LaSbO4 (C2/c)

LaSbO4 was built from LaBiO4 (C2/c) by replacing Bi by Sb.

How was it computed?
The geometry is from HSE06 (VASP, 520 eV cutoff) under symmetry constraints. Values from r2SCAN (VASP) and the machine-learned potential SevenNet-0+D3(BJ) follow a separate relaxation.

Computing times, on virtual CPUs of a shared AMD EPYC server
Method | k-points | One run
HSE06 (VASP) | 2×2×3 | 5 min on 12 CPUs
r2SCAN (VASP) | 5×5×6 | 3.1 min on 12 CPUs
TM (VASP) | 5×5×6 | 8.2 min on 2 CPUs
rSCAN (VASP) | 5×5×6 | 9.6 min on 2 CPUs
HSE06+BSE (VASP) | 5×5×6 | 42 min on 16 CPUs
SevenNet-0+D3(BJ) | n/a | under 1 s on 1 CPU
One run is the wall time to compute the 12-atom cell from scratch, at fixed geometry with those k-points, plus any analysis of its bands, orbitals and charges, which differs between methods. Semilocal runs correct the energies, forces and stresses of HSE06 (VASP) for a coarse k-mesh, and a single run's time leaves them out. The time of a method with +BSE in its name includes its semilocal bands and screening, but not the run whose gap it borrows.

Spin-orbit coupling is left out of the properties listed below, though the crystal holds Sb. Optical values are for the mean permittivity over polarisations, from direct transitions, broadened by 0.1 eV or more, and lack excitons, local fields and phonons. They have a k-mesh of their own (8×8×8), which can leave them a few per cent off. For HSE06 they come from its own bands, often on a coarser mesh. The onset of absorption is not the band gap. In tests on known crystals, it was typically 23% too low in PBEsol and 8% too low in r2SCAN, but 9% too high with the hybrid HSE06. In tests on transparent crystals, the index at 589 nm was typically 11% too high in PBEsol and 6% too high in r2SCAN, and 3 or 4% off with the hybrid HSE06. The HSE06 k-mesh is coarse, which can put its gap about 0.1 eV off.

Where are the atoms?
The crystal is monoclinic (C2/c). Its primitive cell in extended XYZ format, in Å:
12
Lattice="-5.6721 -2.1837 2.8498 5.6721 -2.1837 2.8498 0 5.0924 0.0812" pbc="T T T"
O -2.308 0.535 3.76
O 2.308 0.19 2.021
O -2.308 2.736 2.062
O 2.308 -2.011 3.719
O -0.375 -2.029 4.086
O 0.375 2.754 1.695
O -0.375 0.208 1.654
O 0.375 0.517 4.127
La -4.034 -0.911 2.87
La 4.034 1.636 2.911
Sb 0.98 -0.911 2.87
Sb -0.98 1.636 2.911

What does the calculation predict?
Band gap (eV): HSE06 gives 4.19, r2SCAN gives 3.04
Formation energy (eV/atom): HSE06 gives −2.437, r2SCAN gives −2.613, SevenNet-0+D3(BJ) gives −2.474
Volume per atom (Å³): HSE06 gives 13.89, r2SCAN gives 13.93, SevenNet-0+D3(BJ) gives 14.01
Onset of strong absorption (10 per μm), in eV: HSE06 gives 5.49, r2SCAN gives 4.40
Reflectance at 589 nm (%): HSE06 gives 10.0, r2SCAN gives 12.1
Refractive index at 589 nm: HSE06 gives 1.92, r2SCAN gives 2.07

In HSE06 the gap is direct; the valence edge is mainly O p; the conduction edge is mainly Sb s and O p. Excitons were added by the Bethe-Salpeter equation (HSE06+BSE, in VASP), on r2SCAN bands moved rigidly to the gap of HSE06. The equation's k-mesh and limited bands can put its refractive index 5% off, or 10% near the absorption edge. HSE06's gap is often 1 to 3 eV too narrow in a wide-gap crystal, and about 1 eV in a thin film, which puts the excitons too low by as much, and an index up to 15% too high. In HSE06+BSE, the mean refractive index at 589 nm is 2.01.

What is known of its stability?
At 0 K, SevenNet-0+D3(BJ) finds no imaginary vibration in a supercell of 24 atoms.